Relaxed structures from a DFT study of interstitial Cr in ZrO2 (P21/c)

They can include metastable forms and reference structures, such as a clean host or a free molecule. Learned potentials proposed many of the starting structures, and made any amorphous part.

A periodic cell (CrO48Zr24, charge +4, atomic moments summing to 1.8 μB), relaxed in r2SCAN:
73
Lattice="6.0144 -5.2253 -5.2696 6.0144 5.2253 -5.2696 3.4302 0 10.5104" pbc="T T T"
O 8.513 0.898 -7.033
Zr 10.191 -0.235 -6.748
Zr 7.348 2.432 -6.376
O 9.076 -1.817 -6.084
O 10.955 1.233 -5.345
O 11.412 -1.338 -5.165
O 6.285 -1.233 -5.209
O 6.325 4.036 -5.15
O 8.103 -3.546 -4.42
O 8.165 1.834 -4.447
Zr 9.97 2.732 -4.18
Zr 9.897 -2.328 -4.1
Zr 7.036 0.259 -3.813
Zr 12.124 0.187 -3.728
Zr 6.632 -4.998 -3.59
O 8.73 -0.82 -3.511
O 5.242 -3.841 -2.67
O 6.008 -1.435 -2.659
O 5.386 1.342 -2.733
O 10.536 1.329 -2.735
O 11.023 -1.336 -2.513
O 5.798 3.886 -2.508
O 7.656 -4.439 -1.833
Zr 4.599 -0.329 -1.801
O 7.652 0.811 -1.826
O 12.856 0.866 -1.828
Zr 14.573 -0.207 -1.556
O 2.46 0.727 -1.6
Zr 9.431 -0.213 -1.515
Zr 6.574 -2.869 -1.07
Zr 6.612 2.453 -1.145
O 8.293 3.446 -0.951
O 8.308 -1.805 -0.863
O 3.142 -1.557 -0.768
O 10.051 1.271 -0.121
O 5.528 -1.316 0.036
O 4.524 1.016 -0.002
O 10.589 -1.261 0.107
Cr 2.882 0.2 0.069
O 7.292 -3.508 0.817
O 7.109 1.766 0.751
O 12.376 1.771 0.788
Zr 9.008 -2.391 1.091
Zr 8.981 2.804 1.083
Zr 11.22 0.234 1.504
O 2.657 -0.747 1.587
Zr 6.107 0.167 1.573
O 7.823 -0.851 1.788
O 12.975 -0.822 1.799
O 7.834 4.335 1.787
O 9.708 -3.87 2.525
O 9.624 1.373 2.503
O 4.487 1.368 2.555
O 4.914 -1.336 2.695
O 10.128 -1.308 2.707
O 10.156 3.885 2.716
O 6.805 0.864 3.456
Zr 8.555 -0.171 3.715
Zr 3.447 -0.143 3.748
Zr 5.635 -2.838 4.143
Zr 10.703 -2.71 4.118
Zr 5.649 2.419 4.178
O 7.367 -1.731 4.397
O 7.413 3.462 4.445
O 9.258 1.319 5.138
O 9.192 -3.92 5.171
O 4.083 1.253 5.166
O 4.527 -1.262 5.363
O 6.378 1.744 6.165
Zr 8.102 -2.412 6.263
Zr 8.082 2.829 6.343
Zr 5.176 0.172 6.768
O 6.979 -0.862 7.056

A periodic cell (CrO48Zr24, charge +2, atomic moments summing to 3.4 μB), relaxed in r2SCAN:
73
Lattice="6.0144 -5.2253 -5.2696 6.0144 5.2253 -5.2696 3.4302 0 10.5104" pbc="T T T"
O 8.509 0.89 -7.06
Zr 10.202 -0.225 -6.756
Zr 7.302 -2.769 -6.392
Zr 7.335 2.409 -6.38
O 9.057 -1.757 -6.067
O 10.923 1.258 -5.356
O 6.273 -1.256 -5.207
O 11.413 -1.282 -5.156
O 6.225 3.958 -5.129
O 8.142 1.789 -4.462
O 8.075 -3.496 -4.405
Zr 9.913 2.77 -4.17
Zr 9.881 -2.357 -4.143
Zr 7.006 0.23 -3.816
Zr 12.097 0.203 -3.737
Zr 6.686 -5.041 -3.606
O 8.713 -0.835 -3.495
O 5.401 1.333 -2.807
O 5.252 -3.857 -2.694
O 10.511 1.333 -2.742
O 5.953 -1.408 -2.63
O 11 -1.352 -2.527
O 5.777 3.865 -2.489
O 7.617 -4.426 -1.79
Zr 4.518 -0.248 -1.753
O 7.645 0.819 -1.82
O 12.829 0.857 -1.822
O 2.583 0.862 -1.739
Zr 9.413 -0.22 -1.527
Zr 14.547 -0.224 -1.546
Zr 6.525 -2.851 -1.085
Zr 6.52 2.39 -1.103
O 8.267 -1.792 -0.861
O 8.248 3.448 -0.881
O 3.084 -1.623 -0.795
O 4.861 1.211 -0.14
O 10.057 1.267 -0.131
O 5.456 -1.293 0.045
O 10.564 -1.268 0.095
Cr 2.763 0.125 0.074
O 7.246 -3.478 0.827
O 7.209 1.768 0.804
O 12.382 1.757 0.789
Zr 8.988 -2.396 1.084
Zr 8.979 2.824 1.081
Zr 6.075 0.205 1.511
Zr 11.21 0.226 1.496
O 2.617 -0.82 1.753
O 7.809 -0.849 1.763
O 12.952 -0.849 1.796
O 7.821 4.361 1.79
O 9.675 -3.878 2.523
O 4.46 1.339 2.503
O 9.63 1.361 2.489
O 4.942 -1.347 2.701
O 10.121 -1.33 2.705
O 10.142 3.892 2.737
O 6.791 0.858 3.43
Zr 3.396 -0.204 3.736
Zr 8.537 -0.195 3.693
Zr 5.626 -2.834 4.142
Zr 5.617 2.387 4.149
O 7.37 -1.752 4.39
O 7.359 3.459 4.421
O 4.044 1.252 5.148
O 9.231 1.28 5.107
O 9.186 -3.955 5.158
O 4.542 -1.263 5.364
O 6.362 1.728 6.09
Zr 8.112 -2.413 6.282
Zr 8.071 2.819 6.33
Zr 5.187 0.194 6.785
O 6.971 -0.869 7.032

A periodic cell (CrO48Zr24, atomic moments summing to 1.8 μB), relaxed in r2SCAN:
73
Lattice="6.0144 -5.2253 -5.2696 6.0144 5.2253 -5.2696 3.4302 0 10.5104" pbc="T T T"
O 8.509 0.881 -7.072
Zr 10.241 -0.205 -6.771
Zr 7.328 -2.789 -6.379
Zr 7.328 2.39 -6.365
O 9.072 -1.738 -6.079
O 10.936 1.26 -5.372
O 6.275 -1.254 -5.215
O 11.43 -1.252 -5.161
O 6.189 3.929 -5.14
O 8.123 1.781 -4.477
O 8.087 -3.438 -4.394
Zr 9.878 -2.361 -4.158
Zr 6.988 0.236 -3.804
Zr 12.084 0.231 -3.748
Zr 6.777 -5.053 -3.642
O 8.728 -0.8 -3.505
O 5.4 1.342 -2.798
O 5.255 -3.854 -2.712
O 10.532 1.356 -2.739
O 5.955 -1.403 -2.639
O 11.007 -1.352 -2.536
O 5.766 3.858 -2.488
O 7.636 -4.425 -1.777
O 7.662 0.832 -1.819
O 12.842 0.871 -1.825
Zr 4.461 -0.235 -1.68
O 2.596 0.88 -1.749
Zr 9.42 -0.21 -1.544
Zr 14.55 -0.226 -1.542
Zr 6.518 -2.846 -1.13
Zr 6.502 2.387 -1.104
O 8.303 -1.805 -0.889
O 3.062 -1.669 -0.827
O 8.236 3.444 -0.838
O 4.859 1.293 -0.136
O 10.053 1.265 -0.126
O 5.589 -1.313 -0.007
O 10.571 -1.263 0.097
Cr 2.778 0.069 0.118
O 7.265 -3.49 0.814
O 12.386 1.749 0.789
O 7.201 1.759 0.811
Zr 8.984 -2.392 1.075
Zr 3.909 -2.35 1.05
Zr 8.955 2.817 1.096
Zr 5.999 0.187 1.49
Zr 11.21 0.226 1.498
O 7.793 -0.869 1.765
O 12.937 -0.858 1.791
O 7.814 4.362 1.8
O 2.542 -0.909 1.852
O 9.674 -3.886 2.521
O 4.431 1.342 2.516
O 9.623 1.348 2.492
O 4.972 -1.33 2.735
O 10.118 -1.343 2.706
O 10.137 3.886 2.745
O 6.783 0.863 3.425
Zr 3.38 -0.226 3.747
Zr 8.52 -0.211 3.684
Zr 5.621 -2.835 4.145
Zr 5.611 2.378 4.143
O 7.364 -1.75 4.399
O 7.337 3.468 4.422
O 9.184 -3.947 5.137
O 9.202 1.265 5.106
O 4.051 1.242 5.155
O 4.533 -1.276 5.381
O 6.36 1.724 6.086
Zr 8.136 -2.409 6.304
Zr 8.075 2.822 6.346
Zr 5.195 0.189 6.79
O 6.961 -0.877 7.03

A periodic cell (CrO48Zr24, atomic moments summing to 3.3 μB), relaxed in r2SCAN:
73
Lattice="6.0144 -5.2253 -5.2696 6.0144 5.2253 -5.2696 3.4302 0 10.5104" pbc="T T T"
O 8.487 0.836 -7.048
Zr 10.23 -0.218 -6.767
Zr 7.306 -2.788 -6.377
Zr 7.328 2.383 -6.371
O 9.089 -1.783 -6.106
O 10.921 1.261 -5.349
O 6.278 -1.263 -5.205
O 11.432 -1.254 -5.161
O 6.201 3.926 -5.14
O 8.102 -3.482 -4.437
O 8.113 1.784 -4.443
Zr 9.874 -2.382 -4.176
Zr 9.896 2.788 -4.173
Zr 6.97 0.217 -3.784
Zr 12.093 0.209 -3.738
Zr 6.739 -5.021 -3.628
O 8.719 -0.828 -3.505
O 5.402 1.364 -2.79
O 5.22 -3.839 -2.684
O 10.513 1.339 -2.741
O 5.976 -1.392 -2.606
O 11.004 -1.355 -2.533
O 5.782 3.863 -2.492
O 7.626 -4.396 -1.788
O 7.663 0.831 -1.811
O 12.823 0.848 -1.808
O 2.562 0.851 -1.772
Zr 4.455 -0.212 -1.661
Zr 9.411 -0.227 -1.539
Zr 14.564 -0.226 -1.539
Zr 6.484 -2.827 -1.098
Zr 6.524 2.405 -1.113
O 8.263 -1.783 -0.857
O 8.265 3.463 -0.865
O 3.077 -1.73 -0.834
O 4.977 1.294 -0.14
O 10.066 1.266 -0.132
Cr 2.602 0.01 0.002
O 5.481 -1.283 0.082
O 10.565 -1.267 0.092
O 7.239 -3.469 0.837
O 7.254 1.772 0.821
O 12.372 1.776 0.813
Zr 8.979 -2.395 1.08
Zr 8.992 2.831 1.085
Zr 6.064 0.223 1.497
Zr 11.217 0.225 1.498
O 2.614 -0.849 1.763
O 7.809 -0.847 1.764
O 12.96 -0.84 1.775
O 7.829 4.372 1.789
O 9.666 -3.881 2.513
O 4.457 1.336 2.502
O 9.627 1.353 2.491
O 4.951 -1.347 2.718
O 10.118 -1.341 2.701
O 10.155 3.886 2.731
O 6.788 0.854 3.437
Zr 3.392 -0.201 3.726
Zr 8.536 -0.211 3.695
Zr 5.635 -2.833 4.147
Zr 5.621 2.39 4.143
O 7.374 -1.756 4.392
O 7.355 3.456 4.409
O 9.142 -3.946 5.144
O 4.044 1.257 5.142
O 9.202 1.252 5.117
O 4.555 -1.258 5.361
O 6.355 1.749 6.088
Zr 8.133 -2.402 6.323
Zr 8.089 2.819 6.342
Zr 5.209 0.198 6.778
O 6.988 -0.84 7.021

A periodic cell (CrO48Zr24, charge -2), relaxed in r2SCAN:
73
Lattice="6.0144 -5.2253 -5.2696 6.0144 5.2253 -5.2696 3.4302 0 10.5104" pbc="T T T"
O 8.47 0.769 -7.049
Zr 10.287 -0.187 -6.797
Zr 7.369 2.377 -6.365
Zr 7.363 -2.818 -6.316
O 9.118 -1.748 -6.119
O 10.96 1.267 -5.38
O 6.25 -1.229 -5.198
O 11.493 -1.208 -5.188
O 6.218 3.938 -5.181
O 8.074 1.811 -4.455
O 7.925 -3.223 -4.266
Zr 9.856 -2.277 -4.176
Zr 6.936 0.256 -3.759
Zr 12.079 0.26 -3.752
O 8.709 -0.704 -3.486
O 5.347 1.339 -2.751
O 10.54 1.377 -2.751
O 5.25 -3.852 -2.717
O 5.912 -1.371 -2.607
O 11.014 -1.345 -2.509
O 5.788 3.852 -2.519
O 7.626 -4.453 -1.781
O 7.663 0.863 -1.799
O 12.848 0.878 -1.81
Zr 9.409 -0.187 -1.554
Zr 4.325 -0.276 -1.512
Zr 14.563 -0.231 -1.538
O 2.513 0.766 -1.509
Zr 6.53 -2.844 -1.164
Zr 6.479 2.394 -1.091
O 3.175 -1.955 -0.995
O 8.328 -1.808 -0.897
O 8.246 3.438 -0.817
O 4.895 1.337 -0.128
O 10.065 1.268 -0.123
O 5.665 -1.357 0
O 10.574 -1.26 0.111
Cr 3.292 0.54 0.74
O 7.294 -3.508 0.804
O 7.223 1.745 0.823
O 12.377 1.769 0.831
Zr 3.888 -2.271 0.978
Zr 8.997 -2.4 1.086
Zr 8.944 2.818 1.095
Zr 0.828 0.205 1.544
Zr 5.973 0.172 1.489
Zr 11.221 0.213 1.519
O 2.52 -0.951 1.849
O 7.799 -0.904 1.793
O 12.971 -0.835 1.755
O 7.805 4.358 1.817
O 9.689 -3.899 2.525
O 4.352 1.304 2.46
O 9.622 1.339 2.499
O 10.126 -1.365 2.724
O 10.135 3.87 2.731
O 4.979 -1.347 2.768
O 6.762 0.865 3.442
Zr 3.377 -0.243 3.716
Zr 8.526 -0.223 3.69
Zr 5.621 -2.834 4.153
Zr 5.611 2.382 4.157
O 7.352 -1.737 4.43
O 7.336 3.458 4.429
O 9.156 -3.949 5.123
O 9.165 1.267 5.123
O 4.058 1.246 5.158
O 4.546 -1.267 5.392
O 6.338 1.762 6.144
Zr 8.133 -2.377 6.345
Zr 8.106 2.816 6.356
Zr 5.19 0.173 6.803
O 6.945 -0.831 7.045

A periodic cell (CrO48Zr24, charge +6), relaxed in r2SCAN:
73
Lattice="6.0144 -5.2253 -5.2696 6.0144 5.2253 -5.2696 3.4302 0 10.5104" pbc="T T T"
O 8.505 0.924 -7.022
Zr 10.161 -0.24 -6.734
Zr 7.286 2.423 -6.383
O 9.071 -1.848 -6.042
O 10.952 1.234 -5.343
O 11.417 -1.345 -5.162
O 6.29 -1.232 -5.216
O 6.286 4.015 -5.137
O 8.091 -3.643 -4.462
O 8.177 1.881 -4.463
Zr 10.006 2.699 -4.167
Zr 9.947 -2.283 -4.064
Zr 7.07 0.275 -3.83
Zr 12.149 0.191 -3.727
Zr 6.56 -5.037 -3.588
O 8.74 -0.829 -3.512
O 5.222 -3.854 -2.666
O 6.046 -1.456 -2.699
O 5.387 1.333 -2.721
O 10.544 1.332 -2.731
O 11.034 -1.313 -2.506
O 5.772 3.875 -2.495
O 7.68 -4.429 -1.919
Zr 4.672 -0.349 -1.858
O 7.663 0.818 -1.854
O 12.879 0.899 -1.851
Zr 14.564 -0.207 -1.553
Zr 9.434 -0.208 -1.498
O 2.463 0.758 -1.54
Zr 6.656 2.469 -1.162
Zr 6.595 -2.883 -1.081
O 8.312 3.467 -0.97
O 8.309 -1.8 -0.867
O 3.058 -1.374 -0.696
O 10.048 1.275 -0.116
O 5.512 -1.343 0.002
O 4.478 0.93 0.025
O 10.59 -1.264 0.111
Cr 2.915 0.256 0.072
O 7.085 1.751 0.725
O 7.32 -3.541 0.771
O 12.388 1.743 0.77
Zr 9.018 -2.401 1.077
Zr 8.975 2.798 1.083
O 2.706 -0.668 1.543
Zr 11.214 0.239 1.504
Zr 6.145 0.143 1.597
O 7.818 -0.886 1.809
O 12.951 -0.841 1.831
O 7.834 4.322 1.795
O 9.734 -3.873 2.52
O 4.494 1.388 2.538
O 9.607 1.375 2.511
O 4.899 -1.328 2.689
O 10.116 -1.294 2.701
O 10.157 3.89 2.729
O 6.804 0.866 3.448
Zr 8.545 -0.167 3.729
Zr 3.469 -0.12 3.755
Zr 10.675 -2.66 4.088
Zr 5.632 -2.837 4.151
Zr 5.654 2.429 4.179
O 7.345 -1.702 4.432
O 7.397 3.469 4.459
O 9.207 -3.915 5.168
O 4.09 1.256 5.162
O 9.255 1.313 5.151
O 4.523 -1.266 5.368
Zr 8.097 -2.433 6.248
O 6.382 1.702 6.168
Zr 8.054 2.821 6.35
Zr 5.157 0.153 6.755
O 6.944 -0.924 7.14

A periodic cell (CrO48Zr24, charge -1, atomic moments summing to 1.1 μB), relaxed in r2SCAN:
73
Lattice="6.0144 -5.2253 -5.2696 6.0144 5.2253 -5.2696 3.4302 0 10.5104" pbc="T T T"
O 8.51 0.886 -7.06
Zr 10.249 -0.209 -6.775
Zr 7.337 -2.857 -6.338
Zr 7.343 2.414 -6.347
O 9.08 -1.743 -6.072
O 10.931 1.266 -5.371
O 6.266 -1.251 -5.216
O 11.444 -1.242 -5.167
O 6.132 3.895 -5.142
O 8.126 1.811 -4.459
O 8.059 -3.371 -4.339
Zr 9.869 -2.344 -4.158
Zr 6.988 0.239 -3.812
Zr 12.081 0.237 -3.743
O 8.738 -0.763 -3.506
O 5.418 1.347 -2.804
O 5.245 -3.864 -2.711
O 5.99 -1.419 -2.654
O 10.535 1.364 -2.737
O 11.006 -1.348 -2.53
O 5.766 3.852 -2.495
O 7.634 -4.431 -1.796
O 7.663 0.838 -1.817
O 2.668 0.909 -1.778
O 12.843 0.874 -1.829
Zr 4.452 -0.245 -1.714
Zr 9.413 -0.213 -1.545
Zr 14.562 -0.232 -1.538
Zr 6.515 -2.855 -1.145
Zr 6.484 2.379 -1.104
O 8.307 -1.808 -0.887
O 3.05 -1.621 -0.788
O 8.227 3.439 -0.85
O 4.818 1.272 -0.113
O 10.047 1.26 -0.126
O 5.609 -1.326 -0.001
O 10.569 -1.269 0.101
Cr 2.9 0.207 0.153
O 7.275 -3.51 0.804
O 7.191 1.746 0.803
O 12.374 1.739 0.793
Zr 3.918 -2.33 1.047
Zr 8.986 -2.399 1.083
Zr 8.946 2.809 1.09
Zr 0.778 0.17 1.55
Zr 5.988 0.173 1.494
Zr 11.202 0.221 1.511
O 2.573 -0.867 1.821
O 7.79 -0.884 1.766
O 12.924 -0.868 1.803
O 7.808 4.345 1.804
O 9.677 -3.913 2.524
O 4.432 1.344 2.522
O 9.62 1.346 2.489
O 10.115 -1.365 2.708
O 4.965 -1.329 2.74
O 10.147 3.879 2.738
O 6.793 0.866 3.413
Zr 3.366 -0.222 3.746
Zr 8.532 -0.227 3.682
Zr 5.613 2.371 4.138
Zr 5.625 -2.843 4.152
O 7.348 -1.74 4.403
O 7.314 3.474 4.423
O 9.096 -3.936 5.138
O 9.21 1.259 5.102
O 4.049 1.238 5.156
O 4.52 -1.281 5.381
O 6.365 1.703 6.064
Zr 8.149 -2.421 6.308
Zr 8.063 2.816 6.354
Zr 5.201 0.181 6.79
O 6.947 -0.903 7.022

A periodic cell (CrO48Zr24, charge -1, atomic moments summing to 2.5 μB), relaxed in r2SCAN:
73
Lattice="6.0144 -5.2253 -5.2696 6.0144 5.2253 -5.2696 3.4302 0 10.5104" pbc="T T T"
O 8.484 0.831 -7.046
Zr 10.231 -0.22 -6.753
Zr 7.325 2.377 -6.37
Zr 7.313 -2.871 -6.326
O 9.082 -1.774 -6.079
O 10.932 1.261 -5.352
O 6.267 -1.26 -5.203
O 11.441 -1.242 -5.153
O 6.175 3.89 -5.131
O 8.117 1.777 -4.464
O 8.097 -3.467 -4.396
Zr 9.878 -2.372 -4.177
Zr 6.973 0.216 -3.8
Zr 6.741 -5.029 -3.656
Zr 12.091 0.233 -3.732
O 8.724 -0.819 -3.506
O 5.424 1.356 -2.808
O 5.218 -3.838 -2.672
O 10.519 1.364 -2.741
O 5.97 -1.393 -2.615
O 11.005 -1.351 -2.535
O 5.764 3.865 -2.481
O 7.632 -4.398 -1.795
O 7.674 0.835 -1.82
O 2.648 0.895 -1.807
O 12.83 0.865 -1.807
Zr 4.449 -0.198 -1.64
Zr 9.419 -0.219 -1.545
Zr 14.587 -0.216 -1.528
Zr 6.494 -2.833 -1.112
Zr 6.536 2.407 -1.124
O 8.291 -1.791 -0.868
O 3.077 -1.73 -0.859
O 8.264 3.472 -0.845
O 5.003 1.332 -0.153
O 10.054 1.264 -0.131
O 5.569 -1.301 0.043
Cr 2.603 0.019 0.005
O 10.577 -1.265 0.09
O 7.262 -3.484 0.827
O 7.26 1.767 0.819
O 12.345 1.779 0.823
Zr 3.878 -2.36 1.053
Zr 8.993 -2.398 1.082
Zr 8.983 2.834 1.094
Zr 6.042 0.213 1.485
Zr 11.21 0.215 1.505
O 2.537 -0.889 1.795
O 7.801 -0.867 1.762
O 12.948 -0.849 1.788
O 7.826 4.369 1.804
O 9.662 -3.913 2.523
O 4.446 1.343 2.5
O 9.627 1.346 2.493
O 10.11 -1.367 2.7
O 4.956 -1.319 2.709
O 10.166 3.877 2.731
O 6.791 0.857 3.419
Zr 3.385 -0.198 3.72
Zr 8.538 -0.235 3.687
Zr 5.624 -2.831 4.146
Zr 5.629 2.385 4.133
O 7.35 -1.739 4.404
O 7.349 3.461 4.411
O 9.196 1.243 5.106
O 4.049 1.255 5.142
O 9.044 -3.928 5.181
O 4.55 -1.256 5.361
O 6.359 1.737 6.065
Zr 8.125 -2.397 6.335
Zr 8.078 2.815 6.351
Zr 5.217 0.196 6.783
O 6.976 -0.844 7.031

A periodic cell (CrO48Zr24, charge +1, atomic moments summing to 2.6 μB), relaxed in r2SCAN:
73
Lattice="6.0144 -5.2253 -5.2696 6.0144 5.2253 -5.2696 3.4302 0 10.5104" pbc="T T T"
O 8.508 0.874 -7.063
Zr 10.228 -0.218 -6.774
Zr 7.308 -2.772 -6.384
Zr 7.328 2.393 -6.375
O 9.074 -1.758 -6.088
O 10.922 1.265 -5.363
O 6.275 -1.261 -5.197
O 11.423 -1.259 -5.164
O 6.206 3.93 -5.141
O 8.128 1.775 -4.456
O 8.089 -3.458 -4.412
Zr 9.876 -2.372 -4.162
Zr 9.903 2.775 -4.173
Zr 6.984 0.221 -3.789
Zr 12.096 0.207 -3.743
Zr 6.761 -5.041 -3.64
O 8.711 -0.83 -3.494
O 5.399 1.348 -2.793
O 5.258 -3.853 -2.702
O 10.514 1.334 -2.745
O 5.945 -1.399 -2.604
O 11 -1.354 -2.532
O 5.786 3.865 -2.497
O 7.636 -4.405 -1.788
O 7.66 0.835 -1.817
O 2.56 0.865 -1.76
O 12.829 0.855 -1.821
Zr 4.45 -0.218 -1.696
Zr 9.413 -0.224 -1.535
Zr 14.554 -0.224 -1.542
Zr 6.507 -2.84 -1.102
Zr 6.514 2.395 -1.106
O 8.26 -1.782 -0.857
O 8.251 3.459 -0.866
O 3.066 -1.683 -0.812
O 4.908 1.271 -0.127
O 10.065 1.266 -0.133
Cr 2.69 0.074 0.039
O 5.445 -1.285 0.07
O 10.561 -1.269 0.095
O 7.241 -3.474 0.826
O 7.234 1.762 0.81
O 12.386 1.755 0.795
Zr 8.981 -2.396 1.083
Zr 8.982 2.825 1.081
Zr 6.069 0.212 1.507
Zr 11.212 0.226 1.497
O 2.636 -0.85 1.771
O 7.805 -0.853 1.768
O 12.947 -0.855 1.79
O 7.821 4.363 1.79
O 9.665 -3.878 2.515
O 4.466 1.337 2.506
O 9.629 1.354 2.49
O 4.96 -1.348 2.712
O 10.118 -1.333 2.707
O 10.14 3.887 2.734
O 6.793 0.859 3.434
Zr 3.399 -0.208 3.735
Zr 8.534 -0.205 3.699
Zr 5.635 -2.836 4.145
Zr 5.618 2.388 4.148
O 7.375 -1.757 4.395
O 7.35 3.464 4.417
O 9.182 -3.95 5.14
O 4.044 1.253 5.147
O 9.216 1.261 5.115
O 4.548 -1.263 5.363
O 6.36 1.733 6.086
Zr 8.127 -2.41 6.311
Zr 8.081 2.821 6.338
Zr 5.192 0.196 6.779
O 6.967 -0.863 7.021

A periodic cell (CrO48Zr24, charge +3, atomic moments summing to 2.7 μB), relaxed in r2SCAN:
73
Lattice="6.0144 -5.2253 -5.2696 6.0144 5.2253 -5.2696 3.4302 0 10.5104" pbc="T T T"
O 8.518 0.888 -7.051
Zr 10.2 -0.237 -6.743
Zr 7.294 -2.75 -6.392
Zr 7.351 2.416 -6.397
O 9.057 -1.777 -6.063
O 10.948 1.228 -5.339
O 11.403 -1.344 -5.161
O 6.282 -1.228 -5.207
O 6.476 4.099 -5.179
O 8.172 1.799 -4.464
O 8.07 -3.548 -4.432
Zr 9.945 2.759 -4.158
Zr 9.875 -2.383 -4.12
Zr 7.031 0.244 -3.807
Zr 12.107 0.184 -3.731
Zr 6.682 -4.987 -3.551
O 8.718 -0.855 -3.489
O 5.412 1.352 -2.761
O 5.252 -3.832 -2.662
O 10.528 1.33 -2.734
O 5.98 -1.409 -2.636
O 11.021 -1.349 -2.518
O 5.8 3.884 -2.502
O 7.655 -4.411 -1.789
Zr 4.544 -0.262 -1.774
O 7.665 0.82 -1.822
O 12.847 0.853 -1.824
O 2.529 0.811 -1.728
Zr 14.592 -0.186 -1.566
Zr 9.435 -0.222 -1.519
Zr 6.541 -2.845 -1.057
Zr 6.581 2.428 -1.126
O 8.265 3.449 -0.915
O 8.286 -1.786 -0.844
O 3.131 -1.614 -0.799
O 10.058 1.269 -0.123
Cr 2.727 0.078 0.025
O 4.544 1.028 -0.025
O 5.501 -1.322 0.056
O 10.593 -1.262 0.1
O 7.274 -3.495 0.834
O 7.125 1.757 0.765
O 12.385 1.77 0.797
Zr 8.998 -2.385 1.09
Zr 8.979 2.811 1.079
Zr 6.063 0.172 1.55
Zr 11.222 0.229 1.498
O 2.682 -0.782 1.723
O 7.814 -0.846 1.786
O 12.981 -0.83 1.796
O 7.826 4.34 1.787
O 9.683 -3.871 2.518
O 9.632 1.364 2.493
O 4.49 1.357 2.56
O 4.96 -1.349 2.719
O 10.13 -1.321 2.706
O 10.153 3.883 2.699
O 6.815 0.879 3.445
Zr 3.442 -0.172 3.74
Zr 8.553 -0.18 3.704
Zr 5.643 -2.841 4.15
Zr 5.661 2.415 4.17
O 7.372 -1.733 4.399
O 7.464 3.473 4.451
O 9.258 1.331 5.128
O 9.171 -3.912 5.166
O 4.098 1.267 5.163
O 4.525 -1.264 5.36
O 6.403 1.759 6.133
Zr 8.117 -2.399 6.279
Zr 8.097 2.831 6.341
Zr 5.192 0.192 6.775
O 6.98 -0.849 7.032

A periodic cell (CrO48Zr24, charge +5, atomic moments summing to 0.9 μB), relaxed in r2SCAN:
73
Lattice="6.0144 -5.2253 -5.2696 6.0144 5.2253 -5.2696 3.4302 0 10.5104" pbc="T T T"
O 8.505 0.901 -7.022
Zr 10.173 -0.243 -6.743
Zr 7.332 2.434 -6.382
O 9.073 -1.848 -6.084
O 10.964 1.227 -5.345
O 11.408 -1.349 -5.169
O 6.281 -1.225 -5.208
O 6.324 4.044 -5.151
O 8.109 -3.583 -4.432
O 8.175 1.864 -4.449
Zr 10.001 2.706 -4.189
Zr 9.914 -2.326 -4.09
Zr 7.056 0.272 -3.818
Zr 12.136 0.178 -3.728
Zr 6.576 -4.993 -3.594
O 8.739 -0.823 -3.523
O 5.221 -3.838 -2.662
O 6.042 -1.448 -2.672
O 5.386 1.341 -2.72
O 10.546 1.326 -2.738
O 11.028 -1.332 -2.513
O 5.789 3.888 -2.508
O 7.673 -4.437 -1.893
Zr 4.668 -0.349 -1.797
O 7.659 0.813 -1.837
O 12.867 0.88 -1.836
Zr 14.572 -0.205 -1.556
Zr 9.435 -0.213 -1.514
O 2.403 0.695 -1.543
Zr 6.633 2.467 -1.157
Zr 6.597 -2.881 -1.074
O 8.302 3.461 -0.962
O 8.317 -1.807 -0.865
O 3.145 -1.509 -0.76
O 10.05 1.273 -0.124
O 5.548 -1.332 0.029
O 4.466 0.965 0.012
O 10.591 -1.26 0.111
Cr 2.843 0.194 0.057
O 7.093 1.758 0.735
O 7.315 -3.536 0.792
O 12.371 1.773 0.788
Zr 9.013 -2.392 1.089
Zr 8.978 2.797 1.081
O 2.684 -0.708 1.538
Zr 11.217 0.238 1.503
Zr 6.116 0.159 1.581
O 7.816 -0.867 1.802
O 12.97 -0.821 1.807
O 7.835 4.324 1.793
O 9.723 -3.867 2.526
O 9.617 1.375 2.506
O 4.491 1.373 2.553
O 4.894 -1.335 2.689
O 10.119 -1.297 2.709
O 10.159 3.886 2.716
O 6.802 0.868 3.453
Zr 8.546 -0.159 3.722
Zr 3.463 -0.128 3.756
Zr 5.633 -2.838 4.144
Zr 10.678 -2.674 4.116
Zr 5.653 2.428 4.181
O 7.351 -1.709 4.419
O 7.413 3.465 4.454
O 9.264 1.326 5.146
O 9.186 -3.905 5.176
O 4.089 1.255 5.167
O 4.526 -1.262 5.364
O 6.378 1.734 6.177
Zr 8.084 -2.403 6.266
Zr 8.073 2.824 6.348
Zr 5.167 0.162 6.758
O 6.974 -0.859 7.112
